Computed properties of YSc2GaAlN5 (Cm)

YSc2GaAlN5 was built from In3GaAlN5 (Cm; itself made from InN by substitution) by replacing In by Y, then replacing 66.7% of the Y by Sc in an ordered pattern.

Structure relaxed by PBEsol in the program VASP. Also run on that structure: r2SCAN+rVV10 (VASP). Relaxed separately: the machine-learned potential PET-MAD-S 1.6.

Computing times, on virtual CPUs of a shared server
Method | k-points | One run
PBEsol (VASP) | 8×8×4 | 3.6 min on 2 CPUs
r2SCAN+rVV10 (VASP) | 8×8×4 | 8.7 min on 4 CPUs
PET-MAD-S 1.6 | n/a | under 1 s on 1 CPU
One run is the wall time to compute the 10-atom cell from scratch, at fixed geometry with those k-points, plus any analysis of its bands, orbitals and charges, which differs between methods.

{"space_group": "Cm (No. 8)", "abc_angstrom": [10.309, 3.119, 7.728], "angles": [90, 117.07, 90], "sites": [["N", "2a", 0.1942, 0, 0.3048], ["N", "2a", 0.9989, 0, 0.487], ["N", "2a", 0.8299, 0, 0.7261], ["N", "2a", 0.5984, 0, 0.9231], ["N", "2a", 0.4097, 0, 0.104], ["Al", "2a", 0.9999, 0, 0.997], ["Ga", "2a", 0.5804, 0, 0.3682], ["Sc", "2a", 0.7956, 0, 0.2001], ["Sc", "2a", 0.3937, 0, 0.5918], ["Y", "2a", 0.1992, 0, 0.7979]]}

Property | PBEsol | PET-MAD-S 1.6 | r2SCAN+rVV10
Band gap (eV) | 0.82 | n/a | 1.32
Formation energy (eV/atom) | −1.399 | −1.508 | n/a
Volume per atom (Å³) | 11.06 | 11.17 | n/a
Bulk modulus (GPa) | n/a | 185 | n/a

In PBEsol the gap is indirect; the valence edge is mainly N p; the conduction edge is mainly Sc d and Y d.

At 0 K, PET-MAD-S 1.6 finds no imaginary vibration in a supercell of 80 atoms. Its PBEsol energy of mixing from Y3GaAlN5 and Sc3GaAlN5 in the Cm structure is +27 meV/atom.